Relaxed structures: Au2ClF3

The Cl and F atoms of Au2ClF3 were arranged in different patterns on the sites that they share. All patterns used one cell of 12 atoms with 8 of these sites, and the atoms and the lattice relaxed.

Au2ClF3 (C2), C2 order with 50% unlike pairs, relaxed in rVV10:
{"group": "C2", "cell": {"a": 6.176, "b": 6.429, "c": 5.42, "beta": 96.26}, "sites": [["Au", "4c", 0.2379, 0.7475, 0.7663], ["Cl", "2b", 0, 0.1382, 0.5], ["F", "2a", 0, 0.385, 0], ["F", "2a", 0, 0.8682, 0], ["F", "2b", 0, 0.6135, 0.5]]}

Au2ClF3 (C2), C2 order with 38% unlike pairs, unstable to distortion according to a learned potential, relaxed in rVV10:
{"group": "C2", "cell": {"a": 12.298, "b": 6.705, "c": 6.205, "beta": 118.96}, "sites": [["Au", "4c", 0.1195, 0.3538, 0.3453], ["Au", "4c", 0.1452, 0.8845, 0.929], ["Cl", "2a", 0, 0.7183, 0], ["Cl", "2b", 0, 0.8365, 0.5], ["F", "2a", 0, 0.217, 0], ["F", "2b", 0, 0.301, 0.5], ["F", "4c", 0.223, 0.4852, 0.1612], ["F", "4c", 0.239, 0.4901, 0.6761]]}
